Trigonal CuSbSe2 from first principles

CuSbSe2 was modelled from CuSbS2 (R3m; itself made from MnSe by substitution) by replacing S by Se.

We optimised the atoms and lattice with plane-wave PBE in VASP, keeping the symmetry. For comparison we relaxed it with the machine-learned potential MACE-MPA-0.

Computing times, on virtual CPUs of a shared server
Method | k-points | One run
PBE (VASP) | 10×10×10 | 4.5 min on 1 CPU
MACE-MPA-0 | n/a | under 1 s on 1 CPU
One run is the wall time to compute the 4-atom cell from scratch, at fixed geometry with those k-points, plus any analysis of its bands, orbitals and charges, which differs between methods.

A machine-learned potential finds that this structure, once disturbed, distorts and gains at least 152 meV per atom. In PBE, the conduction edge lies off the points of symmetry and was only roughly located, which at times puts the electron mass 10% or more off. In PBE, the valence edge lies off the points of symmetry and was only roughly located, which at times puts the hole mass 10% or more off.

Trigonal, R3m (No. 160, hexagonal axes), with a = 4.646 Å, c = 17.981 Å
Se 3a (0, 0, 0.8642), 3a (0, 0, 0.3715)
Cu 3a (0, 0, 0.5068)
Sb 3a (0, 0, 0.0076)

Cu has 4 Se at 2.43 to 2.72 Å; Sb has 4 Se at 2.58 to 2.74 Å.

Band gap (eV): PBE gives 0.53
Formation energy (eV/atom): PBE gives −0.025, MACE-MPA-0 gives −0.005
Volume per atom (Å³): PBE gives 28.01, MACE-MPA-0 gives 27.79
Harmonic-mean electron mass (m_e): PBE gives 0.399
Harmonic-mean hole mass (m_e): PBE gives 0.24

In PBE the gap is indirect; the valence edge is mainly Se p; the conduction edge is mainly Sb p and Se p.

At 0 K, MACE-MPA-0 finds it unstable, with imaginary vibration in a supercell of 32 atoms (down to 55i cm⁻¹).